Computed properties of BaZn4La (F-43m)

BaZn4La was derived from BaMg4La (F-43m) by replacing Mg by Zn.

Method
We optimised the atoms and lattice with plane-wave r2SCAN in our DFT code, keeping the symmetry. For comparison we relaxed it with PBEsol (our DFT code).

Computing times, on virtual CPUs of a shared AMD EPYC server
Method | k-points | One run
r2SCAN (our DFT code) | 7×7×7 | 38 s on 1 CPU
PBEsol (our DFT code) | 7×7×7 | 16 s on 1 CPU
LAK (VASP) | 7×7×7 | not given
HSE12 (our DFT code) | 6×6×6 | 55 s on 4 CPUs
HSE06 (our DFT code) | 6×6×6 | 64 s on 4 CPUs
One run is the wall time to compute the 6-atom cell from scratch, at fixed geometry with those k-points, plus any analysis of its bands, orbitals and charges, which differs between methods.

The plasma energy is the unscreened one, from the bands' slopes on the Fermi surface, which was sampled on a fine grid of its own, and not on the k-mesh. It is not the plasmon's energy, which is shifted by transitions between bands. Among metals that have been measured, Drude fits to optical data mostly come within 10% of such values for simple and noble metals. They are up to about 40% lower for transition metals and their compounds, and lower still for strongly correlated ones. The resistivity is only the part that phonons cause in a perfect, ordered crystal, by the Boltzmann equation with harmonic phonons and no thermal expansion. In tests, half of 74 compounds measured 1.1 to 2 times r2SCAN's value, or 1.2 to 2.1 times PBEsol's, in part from their defects. A quarter measured more, carbides often several times as much, and a few about a third less than was computed. With a mean free path under about 3 nm a real metal's resistivity begins to saturate. That is left out, and may be why PBEsol puts titanium's and vanadium's about 25% high.

Structure
The crystal is cubic, F-43m (No. 216), with a = 8.166 Å. Its sites are Zn 16e (0.122, 0.122, 0.622); Ba 4a (0, 0, 0); La 4c (1/4, 1/4, 1/4).

Properties
Formation energy (eV/atom): r2SCAN gives −0.180, PBEsol gives −0.170
Volume per atom (Å³): r2SCAN gives 22.69, PBEsol gives 21.63
Resistivity from phonons at 300 K (mean over directions), in μΩ cm: PBEsol gives 100.1
Drude plasma energy (mean over directions), in eV: r2SCAN gives 4.11, PBEsol gives 4.08

It has no band gap in r2SCAN, and the states at the Fermi level are mainly La d and Zn p. It has none in HSE12 or HSE06 either. LAK in the program VASP disagrees on the volume per atom, giving 24.60 Å³. r2SCAN+D4 in our DFT code has no result, as its dispersion term jumps near this geometry.

Stability
At 0 K, r2SCAN finds an imaginary vibration in a supercell of 48 atoms, which may only come from too few k-points, though PBEsol finds no imaginary vibration in a supercell of 48 atoms.